Relaxed structures: Ti4Co5Pt

Biaxial strain was applied to Ti4Co5Pt in the (001) plane. Positive strain is tensile. The atoms and the rest of the lattice relaxed, so that the only stress is the imposed one.

Ti4Co5Pt (P4/mmm), +1% biaxial strain in the (001) plane, relaxed in PBE (VASP):
{"group": "P4/mmm", "cell": {"a": 3.057, "c": 14.156}, "sites": [["Co", "1b", 0, 0, 0.5], ["Co", "2g", 0, 0, 0.1147], ["Co", "2g", 0, 0, 0.3026], ["Pt", "1c", 0.5, 0.5, 0], ["Ti", "2h", 0.5, 0.5, 0.1908], ["Ti", "2h", 0.5, 0.5, 0.3973]]}

Ti4Co5Pt (P4/mmm), +2% biaxial strain in the (001) plane, relaxed in PBE (VASP):
{"group": "P4/mmm", "cell": {"a": 3.087, "c": 14.041}, "sites": [["Co", "1b", 0, 0, 0.5], ["Co", "2g", 0, 0, 0.1139], ["Co", "2g", 0, 0, 0.3024], ["Pt", "1c", 0.5, 0.5, 0], ["Ti", "2h", 0.5, 0.5, 0.1902], ["Ti", "2h", 0.5, 0.5, 0.3971]]}

Ti4Co5Pt (P4/mmm), +3% biaxial strain in the (001) plane, relaxed in PBE (VASP):
{"group": "P4/mmm", "cell": {"a": 3.117, "c": 13.923}, "sites": [["Co", "1b", 0, 0, 0.5], ["Co", "2g", 0, 0, 0.1126], ["Co", "2g", 0, 0, 0.3019], ["Pt", "1c", 0.5, 0.5, 0], ["Ti", "2h", 0.5, 0.5, 0.1894], ["Ti", "2h", 0.5, 0.5, 0.3968]]}

Ti4Co5Pt (P4/mmm), +3% biaxial strain in the (001) plane, other dimensions held, relaxed in PBE (VASP):
{"group": "P4/mmm", "cell": {"a": 3.117, "c": 14.276}, "sites": [["Co", "1b", 0, 0, 0.5], ["Co", "2g", 0, 0, 0.1145], ["Co", "2g", 0, 0, 0.3026], ["Pt", "1c", 0.5, 0.5, 0], ["Ti", "2h", 0.5, 0.5, 0.1894], ["Ti", "2h", 0.5, 0.5, 0.3968]]}
